Relaxed structures: ScPd4ZnGa2

In ScPd4ZnGa2, a fraction x of the Ga atoms was replaced by In. Every composition used one cell of 16 atoms with 4 of these sites, and the atoms and the lattice relaxed.

Sc2Pd8Zn2InGa3 (Immm), relaxed in PBEsol (Quantum ESPRESSO):
{"group": "Immm", "cell": {"a": 6.167, "b": 6.36, "c": 12.369}, "sites": [["Ga", "2b", 0, 0.5, 0.5], ["Ga", "4i", 0, 0, 0.2454], ["In", "2c", 0, 0, 0.5], ["Pd", "16o", 0.2447, 0.2585, 0.3685], ["Sc", "2a", 0, 0, 0], ["Sc", "2d", 0, 0.5, 0], ["Zn", "4j", 0, 0.5, 0.2402]]}

ScPd4ZnInGa (Immm), relaxed in PBEsol (Quantum ESPRESSO):
{"group": "Immm", "cell": {"a": 6.243, "b": 6.322, "c": 12.603}, "sites": [["Ga", "2b", 0, 0.5, 0.5], ["Ga", "2c", 0, 0, 0.5], ["In", "4i", 0, 0, 0.2421], ["Pd", "16o", 0.2365, 0.25, 0.3783], ["Sc", "2a", 0, 0, 0], ["Sc", "2d", 0, 0.5, 0], ["Zn", "4j", 0, 0.5, 0.2397]]}

Sc2Pd8Zn2In3Ga (Immm), relaxed in PBEsol (Quantum ESPRESSO):
{"group": "Immm", "cell": {"a": 6.05, "b": 6.683, "c": 12.581}, "sites": [["Ga", "2c", 0, 0, 0.5], ["In", "2b", 0, 0.5, 0.5], ["In", "4i", 0, 0, 0.2393], ["Pd", "16o", 0.2456, 0.2362, 0.375], ["Sc", "2a", 0, 0, 0], ["Sc", "2d", 0, 0.5, 0], ["Zn", "4j", 0, 0.5, 0.2478]]}

ScPd4ZnIn2 (Immm), relaxed in PBEsol (Quantum ESPRESSO):
{"group": "Immm", "cell": {"a": 6.382, "b": 6.507, "c": 12.524}, "sites": [["In", "2b", 0, 0.5, 0.5], ["In", "2c", 0, 0, 0.5], ["In", "4i", 0, 0, 0.2474], ["Pd", "16o", 0.2469, 0.2513, 0.1278], ["Sc", "2a", 0, 0, 0], ["Sc", "2d", 0, 0.5, 0], ["Zn", "4j", 0, 0.5, 0.2456]]}
